Relaxed structures from a DFT study of interstitial Cr in Cu2O (Pn-3m)

They can include metastable forms and reference structures, such as a clean host or a free molecule. Learned potentials proposed many of the starting structures, and made any amorphous part.

A periodic cell (CrCu36O18, charge +1, net moment 5 μB), relaxed in HSE06:
55
Lattice="0 -4.2466 -8.4931 -8.4931 0 4.2466 -4.2466 8.4931 0" pbc="T T T"
O -3.121 0.986 -7.382
Cu -4.246 -2.182 -6.405
Cu -2.081 -0.126 -6.354
Cu -6.351 4.166 -6.404
Cu -4.132 1.901 -6.041
O -5.329 -1.106 -5.392
O -9.547 3.155 -5.363
O -1.032 -1.179 -5.301
O -5.327 3.108 -5.309
Cu -2.146 -2.212 -4.27
Cu -6.366 -2.14 -4.3
Cu -4.301 -0.056 -4.29
Cu -8.499 -0.045 -4.276
Cu -6.404 2.077 -4.255
Cu -8.5 4.199 -4.281
Cu -4.237 4.179 -4.303
Cu -10.368 1.955 -4.216
O -7.421 -3.207 -3.257
O -3.279 1.1 -3.296
O -7.46 1.014 -3.204
O -7.457 5.248 -3.196
Cr -4.341 6.415 -2.373
Cu -8.467 -2.189 -2.156
Cu -4.281 -2.153 -2.183
Cu -6.385 -0.03 -2.156
Cu -2.236 0.064 -2.222
Cu -4.298 2.114 -2.158
Cu -10.626 4.196 -2.201
Cu -8.49 2.094 -2.149
Cu -6.359 4.227 -2.124
O -5.298 -1.064 -1.115
O -5.319 3.148 -1.05
O -9.559 3.164 -1.12
O -5.435 7.529 -1.123
Cu -6.653 6.444 -0.172
Cu -10.575 6.327 -0.079
Cu -8.498 -0.037 -0.043
Cu -4.264 -0.009 -0.024
Cu -10.625 2.126 -0.047
Cu -6.394 2.077 -0.019
Cu -2.153 2.11 -0.024
Cu -4.147 4.052 0.045
Cu -8.512 4.214 -0.042
Cu -4.263 6.506 0.144
O -11.624 5.234 0.947
O -7.467 1.033 1.035
O -3.169 1.013 1.043
O -7.453 5.28 1.008
Cu -6.414 -0.06 2.085
Cu -8.52 2.135 2.059
Cu -10.61 4.218 2.08
Cu -6.375 4.228 2.054
Cu -8.493 6.351 2.067
O -9.575 3.159 3.159
Cu -8.646 0.35 4.036

A periodic cell (CrCu36O18, charge +1, net moment 5 μB), relaxed in DD-RSH-CAM:
55
Lattice="0 -4.2466 -8.4931 -8.4931 0 4.2466 -4.2466 8.4931 0" pbc="T T T"
Cu -4.242 4.236 -8.427
O -3.128 0.996 -7.376
Cu -4.216 -2.164 -6.328
Cu -2.065 -0.091 -6.324
Cu -6.354 -0.046 -6.347
Cu -4.161 2.076 -6.297
Cu -6.348 4.192 -6.303
O -1.006 -1.161 -5.252
O -5.29 -1.104 -5.308
O -9.552 3.148 -5.285
O -5.274 3.123 -5.28
Cu -6.346 -2.159 -4.255
Cr -2.038 1.873 -4.29
Cu -6.334 2.037 -4.262
Cu -2.128 -2.167 -4.187
Cu -8.486 -0.094 -4.248
Cu -4.253 -0.082 -4.197
Cu -10.59 2.054 -4.227
Cu -8.458 4.205 -4.244
Cu -4.513 4.298 -4.055
O -7.375 -3.215 -3.177
O -7.351 0.921 -3.235
O -3.227 0.97 -3.098
O -7.455 5.276 -3.125
Cu -10.44 4.05 -2.455
Cu -8.386 2.001 -2.188
Cu -8.418 -2.206 -2.06
Cu -6.315 -0.064 -2.1
Cu -4.256 2.084 -2.074
Cu -6.374 4.227 -2.076
Cu -2.163 -0.049 -2.015
Cu -8.511 6.322 -2.037
Cu -4.309 6.406 -2.003
O -9.441 3.091 -1.147
O -5.277 -1.064 -0.978
O -5.294 3.176 -1.03
O -5.357 7.425 -0.919
Cu -8.232 4.065 -0.066
Cu -10.62 4.408 -0.146
Cu -8.489 -0.031 0.046
Cu -6.334 2.091 0.037
Cu -4.212 -0.005 0.071
Cu -2.116 2.088 0.072
Cu -4.233 4.212 0.065
Cu -6.388 6.323 0.107
Cu -10.719 6.717 0.238
O -7.426 1.05 1.102
O -3.144 1.023 1.144
O -7.452 5.24 1.121
O -11.742 5.381 1.158
Cu -8.542 2.097 2.123
Cu -6.367 0.013 2.193
Cu -8.513 6.316 2.152
Cu -10.737 4.278 2.322
O -9.596 3.132 3.209

A periodic cell (CrCu36O18, charge +2, net moment 4 μB), relaxed in DD-RSH-CAM:
55
Lattice="0 -4.2466 -8.4931 -8.4931 0 4.2466 -4.2466 8.4931 0" pbc="T T T"
O -3.129 0.97 -7.379
Cu -6.333 -0.088 -6.351
Cu -4.233 -2.236 -6.344
Cu -2.079 -0.128 -6.338
Cu -4.17 2.03 -6.321
Cu -6.36 4.137 -6.312
O -5.308 -1.181 -5.311
O -1.022 -1.17 -5.25
O -9.567 3.1 -5.334
O -5.272 3.054 -5.294
Cu -6.379 -2.226 -4.257
Cr -2.084 1.934 -4.29
Cu -10.599 2.008 -4.269
Cu -6.357 1.988 -4.252
Cu -8.465 4.138 -4.279
Cu -2.117 -2.24 -4.21
Cu -4.262 -0.158 -4.218
Cu -8.495 -0.127 -4.238
Cu -4.351 4.151 -4.153
O -7.441 -3.259 -3.186
O -7.377 0.886 -3.2
O -7.441 5.19 -3.161
O -3.23 0.915 -3.146
Cu -10.477 3.99 -2.51
Cu -8.389 2 -2.183
Cu -8.443 -2.226 -2.059
Cu -6.323 -0.116 -2.093
Cu -2.15 -0.121 -2.097
Cu -4.249 2.016 -2.094
Cu -6.333 4.152 -2.128
Cu -8.497 6.232 -2.073
Cu -4.274 6.32 -2.079
O -9.438 3.092 -1.148
O -5.255 -1.145 -1.026
O -5.266 3.117 -1.046
O -5.323 7.371 -1.016
Cu -10.403 4.587 -0.225
Cu -8.101 4.01 -0.1
Cu -4.221 -0.078 0.043
Cu -8.513 -0.044 0.04
Cu -6.314 2.042 0.021
Cu -4.215 4.171 0.045
Cu -4.253 8.434 0.012
Cu -2.135 2.032 0.062
Cu -6.335 6.285 0.052
Cu -10.778 6.822 0.271
O -7.459 1.041 1.084
O -3.165 0.954 1.121
O -11.715 5.25 1.107
O -7.388 5.228 1.112
Cu -8.549 2.073 2.119
Cu -8.509 6.276 2.11
Cu -6.393 -0.003 2.181
Cu -10.709 4.163 2.238
O -9.6 3.085 3.207
